Cs2RbI3 (Immm)

The starting structure is a calculated one from the Alexandria database (agm003418854).

How was it computed?
VASP relaxed the cell in HSE06, with PBE PAW potentials (Rb_sv, I_GW, Cs_sv), a 450 eV cutoff, Gaussian smearing of 0.02 eV, 25% exact exchange screened at 0.2 1/Å, Pulay mixing, and energies, forces and stresses corrected to twice the k-points along each axis by r2SCAN's change. A copy was also relaxed with r2SCAN (VASP) and the machine-learned potential SevenNet-0.

Computing times, on virtual CPUs of a shared Intel Xeon server
Method | k-points | One run
HSE06 (VASP) | 3×3×3 | 5.1 min on 4 CPUs
r2SCAN (VASP) | 5×5×5 | 2.6 min on 2 CPUs
r2SCAN-L (VASP) | 5×5×5 | 2.6 min on 2 CPUs
HSE12s (VASP) | 3×3×3 | 90 s on 16 CPUs
SevenNet-0 | n/a | under 1 s on 1 CPU
One run is the wall time to compute the 6-atom cell from scratch, at fixed geometry with those k-points, plus any analysis of its bands, orbitals and charges, which differs between methods. Semilocal runs correct the energies, forces and stresses of HSE06 (VASP) and HSE12s (VASP) for a coarse k-mesh, and a single run's time leaves them out.

Spin-orbit coupling is left out of the properties listed below, though the crystal holds I. The formation energy's elemental references include the I2 molecule. The HSE06 k-mesh is coarse, which can put its gap about 0.05 eV off.

What does the calculation predict?
Band gap (eV): HSE06 gives 4.81, r2SCAN gives 4.42
Formation energy (eV/atom): HSE06 gives −1.735, r2SCAN gives −1.875, SevenNet-0 gives −1.659
Volume per atom (Å³): HSE06 gives 57.10, r2SCAN gives 56.33, SevenNet-0 gives 57.19
Bulk modulus (GPa): SevenNet-0 gives 10
Harmonic-mean electron mass (m_e): r2SCAN gives 0.356
Harmonic-mean hole mass (m_e): r2SCAN gives 1.33

In HSE06 the gap is direct; the valence edge is mainly I p; the conduction edge is mainly I s and Cs s.

What is known of its stability?
At 0 K, PBEsol in the program GPAW finds no imaginary vibration at the zone centre.

Where are the atoms?
The crystal is orthorhombic (Immm). Its primitive cell in POSCAR format:
Cs2RbI3
1.0
-5.4368 0 0
0 7.7178 0
2.7184 -3.8589 -8.1654
Rb I Cs
1 3 2
Direct
0 0 0
0 0.5 0
0.3411 0.8411 0.6823
0.6589 0.1589 0.3177
0.668 0.668 0.336
0.332 0.332 0.664

Cs has 6 I at 3.86 to 3.92 Å; Rb has 6 I at 3.76 to 3.86 Å.